Relaxed structures: Pb5SnS5Te

Biaxial strain was applied to Pb5SnS5Te in the (0001) plane. Positive strain is tensile. Indices refer to the conventional cell of the ordered crystal (P3m1). The atoms and the rest of the lattice relaxed, so that the only stress is the imposed one.

Pb5SnS5Te (P3m1), relaxed in rev-vdW-DF2 (VASP):
{"group": "P3m1", "cell": {"a": 4.15, "c": 22.657}, "sites": [["Pb", "1a", 0, 0, 0.0193], ["Pb", "1a", 0, 0, 0.1824], ["Pb", "1a", 0, 0, 0.3455], ["Pb", "1a", 0, 0, 0.6932], ["Pb", "1a", 0, 0, 0.8561], ["S", "1b", "1/3", "2/3", 0.2536], ["S", "1b", "1/3", "2/3", 0.9271], ["S", "1c", "2/3", "1/3", 0.0903], ["S", "1c", "2/3", "1/3", 0.4172], ["S", "1c", "2/3", "1/3", 0.764], ["Sn", "1a", 0, 0, 0.5046], ["Te", "1b", "1/3", "2/3", 0.5882]]}

Pb5SnS5Te (P3m1), -0.5% biaxial strain in the (0001) plane, relaxed in r2SCAN+rVV10 (VASP):
{"group": "P3m1", "cell": {"a": 4.114, "c": 22.993}, "sites": [["Pb", "1a", 0, 0, 0.0212], ["Pb", "1a", 0, 0, 0.1843], ["Pb", "1a", 0, 0, 0.3475], ["Pb", "1a", 0, 0, 0.6949], ["Pb", "1a", 0, 0, 0.8579], ["S", "1b", "1/3", "2/3", 0.2516], ["S", "1b", "1/3", "2/3", 0.9251], ["S", "1c", "2/3", "1/3", 0.0884], ["S", "1c", "2/3", "1/3", 0.4151], ["S", "1c", "2/3", "1/3", 0.762], ["Sn", "1a", 0, 0, 0.5068], ["Te", "1b", "1/3", "2/3", 0.5868]]}

Pb5SnS5Te (P3m1), -0.5% biaxial strain in the (0001) plane, relaxed in rev-vdW-DF2 (VASP):
{"group": "P3m1", "cell": {"a": 4.129, "c": 22.758}, "sites": [["Pb", "1a", 0, 0, 0.0194], ["Pb", "1a", 0, 0, 0.1824], ["Pb", "1a", 0, 0, 0.3455], ["Pb", "1a", 0, 0, 0.6932], ["Pb", "1a", 0, 0, 0.8562], ["S", "1b", "1/3", "2/3", 0.2536], ["S", "1b", "1/3", "2/3", 0.9271], ["S", "1c", "2/3", "1/3", 0.0904], ["S", "1c", "2/3", "1/3", 0.4171], ["S", "1c", "2/3", "1/3", 0.764], ["Sn", "1a", 0, 0, 0.5046], ["Te", "1b", "1/3", "2/3", 0.5882]]}

Pb5SnS5Te (P3m1), -1% biaxial strain in the (0001) plane, relaxed in r2SCAN+rVV10 (VASP):
{"group": "P3m1", "cell": {"a": 4.094, "c": 23.117}, "sites": [["Pb", "1a", 0, 0, 0.0212], ["Pb", "1a", 0, 0, 0.1844], ["Pb", "1a", 0, 0, 0.3476], ["Pb", "1a", 0, 0, 0.695], ["Pb", "1a", 0, 0, 0.858], ["S", "1b", "1/3", "2/3", 0.2515], ["S", "1b", "1/3", "2/3", 0.925], ["S", "1c", "2/3", "1/3", 0.0883], ["S", "1c", "2/3", "1/3", 0.415], ["S", "1c", "2/3", "1/3", 0.7619], ["Sn", "1a", 0, 0, 0.5069], ["Te", "1b", "1/3", "2/3", 0.5867]]}

Pb5SnS5Te (P3m1), -1% biaxial strain in the (0001) plane, relaxed in rev-vdW-DF2 (VASP):
{"group": "P3m1", "cell": {"a": 4.108, "c": 22.861}, "sites": [["Pb", "1a", 0, 0, 0.0194], ["Pb", "1a", 0, 0, 0.1824], ["Pb", "1a", 0, 0, 0.3454], ["Pb", "1a", 0, 0, 0.6932], ["Pb", "1a", 0, 0, 0.8562], ["S", "1b", "1/3", "2/3", 0.2536], ["S", "1b", "1/3", "2/3", 0.9271], ["S", "1c", "2/3", "1/3", 0.0904], ["S", "1c", "2/3", "1/3", 0.4171], ["S", "1c", "2/3", "1/3", 0.764], ["Sn", "1a", 0, 0, 0.5047], ["Te", "1b", "1/3", "2/3", 0.5881]]}

Pb5SnS5Te (P3m1), -1.5% biaxial strain in the (0001) plane, relaxed in r2SCAN+rVV10 (VASP):
{"group": "P3m1", "cell": {"a": 4.073, "c": 23.242}, "sites": [["Pb", "1a", 0, 0, 0.0213], ["Pb", "1a", 0, 0, 0.1844], ["Pb", "1a", 0, 0, 0.3476], ["Pb", "1a", 0, 0, 0.695], ["Pb", "1a", 0, 0, 0.8581], ["S", "1b", "1/3", "2/3", 0.2515], ["S", "1b", "1/3", "2/3", 0.925], ["S", "1c", "2/3", "1/3", 0.0883], ["S", "1c", "2/3", "1/3", 0.4149], ["S", "1c", "2/3", "1/3", 0.7619], ["Sn", "1a", 0, 0, 0.507], ["Te", "1b", "1/3", "2/3", 0.5866]]}

Pb5SnS5Te (P3m1), -1.5% biaxial strain in the (0001) plane, relaxed in rev-vdW-DF2 (VASP):
{"group": "P3m1", "cell": {"a": 4.087, "c": 22.969}, "sites": [["Pb", "1a", 0, 0, 0.0194], ["Pb", "1a", 0, 0, 0.1824], ["Pb", "1a", 0, 0, 0.3454], ["Pb", "1a", 0, 0, 0.6932], ["Pb", "1a", 0, 0, 0.8563], ["S", "1b", "1/3", "2/3", 0.2535], ["S", "1b", "1/3", "2/3", 0.9271], ["S", "1c", "2/3", "1/3", 0.0904], ["S", "1c", "2/3", "1/3", 0.4171], ["S", "1c", "2/3", "1/3", 0.764], ["Sn", "1a", 0, 0, 0.5047], ["Te", "1b", "1/3", "2/3", 0.588]]}

Pb5SnS5Te (P3m1), -1.5% biaxial strain in the (0001) plane, other dimensions held, relaxed in r2SCAN+rVV10 (VASP):
{"group": "P3m1", "cell": {"a": 4.073, "c": 22.868}, "sites": [["Pb", "1a", 0, 0, 0.0202], ["Pb", "1a", 0, 0, 0.1833], ["Pb", "1a", 0, 0, 0.3464], ["Pb", "1a", 0, 0, 0.6939], ["Pb", "1a", 0, 0, 0.857], ["S", "1b", "1/3", "2/3", 0.2527], ["S", "1b", "1/3", "2/3", 0.9262], ["S", "1c", "2/3", "1/3", 0.0895], ["S", "1c", "2/3", "1/3", 0.4163], ["S", "1c", "2/3", "1/3", 0.7631], ["Sn", "1a", 0, 0, 0.5056], ["Te", "1b", "1/3", "2/3", 0.5873]]}

Pb5SnS5Te (P3m1), -1.5% biaxial strain in the (0001) plane, other dimensions held, relaxed in rev-vdW-DF2 (VASP):
{"group": "P3m1", "cell": {"a": 4.087, "c": 22.657}, "sites": [["Pb", "1a", 0, 0, 0.0181], ["Pb", "1a", 0, 0, 0.181], ["Pb", "1a", 0, 0, 0.344], ["Pb", "1a", 0, 0, 0.6919], ["Pb", "1a", 0, 0, 0.8549], ["S", "1b", "1/3", "2/3", 0.2549], ["S", "1b", "1/3", "2/3", 0.9286], ["S", "1c", "2/3", "1/3", 0.0918], ["S", "1c", "2/3", "1/3", 0.4185], ["S", "1c", "2/3", "1/3", 0.7655], ["Sn", "1a", 0, 0, 0.5034], ["Te", "1b", "1/3", "2/3", 0.589]]}
